Relaxed structures: SnSiO4

In SnSiO4, every Sn atom was replaced by Ti or Pb. Each began in the structure of SnSiO4, and the atoms and the lattice relaxed within its symmetry.

SnSiO4 (P2/c), relaxed in BEEF-vdW (VASP):
{"group": "P2/c", "cell": {"a": 4.523, "b": 5.45, "c": 4.879, "beta": 93.59}, "sites": [["O", "4g", 0.2523, 0.1307, 0.1078], ["O", "4g", 0.2916, 0.4045, 0.5554], ["Si", "2f", 0.5, 0.3529, 0.25], ["Sn", "2e", 0, 0.1823, 0.75]]}

TiSiO4 (P2/c), relaxed in BEEF-vdW (VASP):
{"group": "P2/c", "cell": {"a": 4.396, "b": 5.295, "c": 4.738, "beta": 92.25}, "sites": [["O", "4g", 0.2439, 0.1301, 0.0963], ["O", "4g", 0.2852, 0.3907, 0.5638], ["Si", "2f", 0.5, 0.3517, 0.25], ["Ti", "2e", 0, 0.1707, 0.75]]}

PbSiO4 (P2/c), relaxed in BEEF-vdW (VASP):
{"group": "P2/c", "cell": {"a": 4.727, "b": 5.676, "c": 4.94, "beta": 95.89}, "sites": [["O", "4g", 0.2638, 0.1373, 0.1149], ["O", "4g", 0.2986, 0.4141, 0.5425], ["Pb", "2e", 0, 0.1997, 0.75], ["Si", "2f", 0.5, 0.3589, 0.25]]}

TiSiO4 (P2/c), held on the lattice of SnSiO4, relaxed in r2SCAN (VASP):
{"group": "P2/c", "cell": {"a": 4.471, "b": 5.376, "c": 4.826, "beta": 93.4}, "sites": [["O", "4g", 0.2402, 0.1339, 0.0964], ["O", "4g", 0.2889, 0.3894, 0.5636], ["Si", "2f", 0.5, 0.3557, 0.25], ["Ti", "2e", 0, 0.1704, 0.75]]}

TiSiO4 (P2/c), held on the lattice of SnSiO4, relaxed in PBEsol (VASP):
{"group": "P2/c", "cell": {"a": 4.48, "b": 5.387, "c": 4.835, "beta": 93.55}, "sites": [["O", "4g", 0.2388, 0.1337, 0.0958], ["O", "4g", 0.2884, 0.3882, 0.5639], ["Si", "2f", 0.5, 0.3567, 0.25], ["Ti", "2e", 0, 0.1688, 0.75]]}

TiSiO4 (P2/c), held on the lattice of SnSiO4, relaxed in BEEF-vdW (VASP):
{"group": "P2/c", "cell": {"a": 4.523, "b": 5.451, "c": 4.879, "beta": 93.59}, "sites": [["O", "4g", 0.2398, 0.1357, 0.095], ["O", "4g", 0.289, 0.3892, 0.5635], ["Si", "2f", 0.5, 0.3552, 0.25], ["Ti", "2e", 0, 0.1724, 0.75]]}
